Relaxed structures: Pt3Au

One point defect at a time was put into Pt3Au: Pt vacancy (next to 2 Au and 10 Pt); Au-on-Pt antisite (next to 2 Au and 10 Pt); Pt vacancy (next to 4 Au and 8 Pt). The perfect cell has 32 atoms. Its lattice was held, and the atoms relaxed.

A neutral Pt vacancy (next to 2 Au and 10 Pt) in Pt3Au (Pmmm), 32-atom cell, relaxed in r2SCAN:
{"group": "Immm", "cell": {"a": 7.999, "b": 11.235, "c": 11.26}, "sites": [["Au", "4g", 0, 0.2401, 0], ["Au", "4h", 0, 0.2502, 0.5], ["Au", "8l", 0, 0.2487, 0.2485], ["Pt", "2b", 0, 0.5, 0.5], ["Pt", "2c", 0, 0, 0.5], ["Pt", "2d", 0, 0.5, 0], ["Pt", "4i", 0, 0, 0.2456], ["Pt", "4j", 0, 0.5, 0.2495], ["Pt", "16o", 0.2482, 0.1191, 0.1227], ["Pt", "16o", 0.2495, 0.3775, 0.1252]]}

A neutral Pt vacancy (next to 2 Au and 10 Pt) in Pt3Au (Pmmm), 32-atom cell, relaxed in PBEsol:
{"group": "Immm", "cell": {"a": 7.919, "b": 11.189, "c": 11.196}, "sites": [["Au", "4i", 0, 0, 0.2412], ["Au", "4j", 0, 0.5, 0.2503], ["Au", "8l", 0, 0.2488, 0.2489], ["Pt", "2b", 0, 0.5, 0.5], ["Pt", "2c", 0, 0, 0.5], ["Pt", "2d", 0, 0.5, 0], ["Pt", "4g", 0, 0.2461, 0], ["Pt", "4h", 0, 0.2498, 0.5], ["Pt", "16o", 0.2479, 0.1228, 0.1193], ["Pt", "16o", 0.2495, 0.1253, 0.3773]]}

A neutral Au-on-Pt antisite (next to 2 Au and 10 Pt) in Pt3Au (Pmmm), 32-atom cell, relaxed in r2SCAN:
{"group": "Immm", "cell": {"a": 7.999, "b": 11.235, "c": 11.26}, "sites": [["Au", "2a", 0, 0, 0], ["Au", "4g", 0, 0.2495, 0], ["Au", "4h", 0, 0.2493, 0.5], ["Au", "8l", 0, 0.2484, 0.2484], ["Pt", "2b", 0, 0.5, 0.5], ["Pt", "2c", 0, 0, 0.5], ["Pt", "2d", 0, 0.5, 0], ["Pt", "4i", 0, 0, 0.2513], ["Pt", "4j", 0, 0.5, 0.2488], ["Pt", "16o", 0.2464, 0.3777, 0.3743], ["Pt", "16o", 0.2499, 0.3783, 0.1249]]}

A neutral Au-on-Pt antisite (next to 2 Au and 10 Pt) in Pt3Au (Pmmm), 32-atom cell, relaxed in PBEsol:
{"group": "Immm", "cell": {"a": 7.919, "b": 11.189, "c": 11.196}, "sites": [["Au", "2a", 0, 0, 0], ["Au", "4i", 0, 0, 0.2496], ["Au", "4j", 0, 0.5, 0.2494], ["Au", "8l", 0, 0.2486, 0.2486], ["Pt", "2b", 0, 0.5, 0.5], ["Pt", "2c", 0, 0, 0.5], ["Pt", "2d", 0, 0.5, 0], ["Pt", "4g", 0, 0.2512, 0], ["Pt", "4h", 0, 0.249, 0.5], ["Pt", "16o", 0.2468, 0.3743, 0.3775], ["Pt", "16o", 0.2498, 0.1249, 0.3781]]}

A neutral Pt vacancy (next to 4 Au and 8 Pt) in Pt3Au (Pmmm), 32-atom cell, relaxed in r2SCAN:
{"group": "Imm2", "cell": {"a": 7.999, "b": 11.26, "c": 11.235}, "sites": [["Au", "8e", 0.2417, 0.1222, 0.5029], ["Au", "8e", 0.2499, 0.3744, 0.4992], ["Pt", "2a", 0, 0, 0.1257], ["Pt", "2a", 0, 0, 0.3678], ["Pt", "2a", 0, 0, 0.8624], ["Pt", "2b", 0, 0.5, 0.1264], ["Pt", "2b", 0, 0.5, 0.3688], ["Pt", "2b", 0, 0.5, 0.629], ["Pt", "2b", 0, 0.5, 0.8742], ["Pt", "4d", 0, 0.2472, 0.6319], ["Pt", "4d", 0, 0.2487, 0.3741], ["Pt", "4d", 0, 0.2497, 0.8723], ["Pt", "4d", 0, 0.2522, 0.1291], ["Pt", "8e", 0.2457, 0.1222, 0.7478], ["Pt", "8e", 0.2498, 0.3736, 0.7507]]}

A neutral Pt vacancy (next to 4 Au and 8 Pt) in Pt3Au (Pmmm), 32-atom cell, relaxed in PBEsol:
{"group": "Imm2", "cell": {"a": 7.919, "b": 11.189, "c": 11.196}, "sites": [["Au", "8e", 0.2426, 0.1224, 0.5028], ["Au", "8e", 0.2498, 0.1256, 0.9993], ["Pt", "2a", 0, 0, 0.126], ["Pt", "2a", 0, 0, 0.3692], ["Pt", "2a", 0, 0, 0.8636], ["Pt", "2b", 0, 0.5, 0.1269], ["Pt", "2b", 0, 0.5, 0.3695], ["Pt", "2b", 0, 0.5, 0.6283], ["Pt", "2b", 0, 0.5, 0.874], ["Pt", "4d", 0, 0.2474, 0.6308], ["Pt", "4d", 0, 0.2489, 0.3742], ["Pt", "4d", 0, 0.2494, 0.8721], ["Pt", "4d", 0, 0.2519, 0.1287], ["Pt", "8e", 0.2459, 0.1224, 0.7478], ["Pt", "8e", 0.2498, 0.3738, 0.7507]]}
